Relaxed structures: Mg3CuO4

In Mg3CuO4, one Mg atom in 12 was replaced by Fe or Au. All runs used one cell of 32 atoms, in which the atoms and the lattice relaxed.

Fe substituting for Mg in Mg3CuO4 (Pm-3m), 1 in 12, spin-polarized, relaxed in r2SCAN (VASP):
{"group": "I4/mmm", "cell": {"a": 8.421, "c": 8.395}, "sites": [["Cu", "8h", 0.2492, 0.2492, 0.5], ["Fe", "2a", 0, 0, 0], ["Mg", "2b", 0, 0, 0.5], ["Mg", "4c", 0, 0.5, 0], ["Mg", "16n", 0, 0.2513, 0.2512], ["O", "4d", 0, 0.5, 0.25], ["O", "4e", 0, 0, 0.2468], ["O", "8f", 0.25, 0.25, 0.25], ["O", "8i", 0, 0.2482, 0], ["O", "8j", 0, 0.2494, 0.5]]}

Fe substituting for Mg in Mg3CuO4 (Pm-3m), 1 in 12, spin-polarized, relaxed in PBEsol (VASP) (doubtful):
{"group": "I4/mmm", "cell": {"a": 8.419, "c": 8.408}, "sites": [["Cu", "8h", 0.2495, 0.2495, 0.5], ["Fe", "2a", 0, 0, 0], ["Mg", "2b", 0, 0, 0.5], ["Mg", "4c", 0, 0.5, 0], ["Mg", "16n", 0, 0.2508, 0.251], ["O", "4d", 0, 0.5, 0.25], ["O", "4e", 0, 0, 0.2481], ["O", "8f", 0.25, 0.25, 0.25], ["O", "8i", 0, 0.2478, 0], ["O", "8j", 0, 0.2497, 0.5]]}

Au substituting for Mg in Mg3CuO4 (Pm-3m), 1 in 12, relaxed in r2SCAN (VASP):
{"group": "I4/mmm", "cell": {"a": 8.565, "c": 8.332}, "sites": [["Au", "2a", 0, 0, 0], ["Cu", "8h", 0.2469, 0.2469, 0.5], ["Mg", "2b", 0, 0, 0.5], ["Mg", "4c", 0, 0.5, 0], ["Mg", "16n", 0, 0.2539, 0.2492], ["O", "4d", 0, 0.5, 0.25], ["O", "4e", 0, 0, 0.2549], ["O", "8f", 0.25, 0.25, 0.25], ["O", "8i", 0, 0.2709, 0], ["O", "8j", 0, 0.2465, 0.5]]}

Au substituting for Mg in Mg3CuO4 (Pm-3m), 1 in 12, relaxed in PBEsol (VASP):
{"group": "I4/mmm", "cell": {"a": 8.569, "c": 8.341}, "sites": [["Au", "2a", 0, 0, 0], ["Cu", "8h", 0.247, 0.247, 0.5], ["Mg", "2b", 0, 0, 0.5], ["Mg", "4c", 0, 0.5, 0], ["Mg", "16n", 0, 0.2536, 0.2491], ["O", "4d", 0, 0.5, 0.25], ["O", "4e", 0, 0, 0.253], ["O", "8f", 0.25, 0.25, 0.25], ["O", "8i", 0, 0.2699, 0], ["O", "8j", 0, 0.2462, 0.5]]}
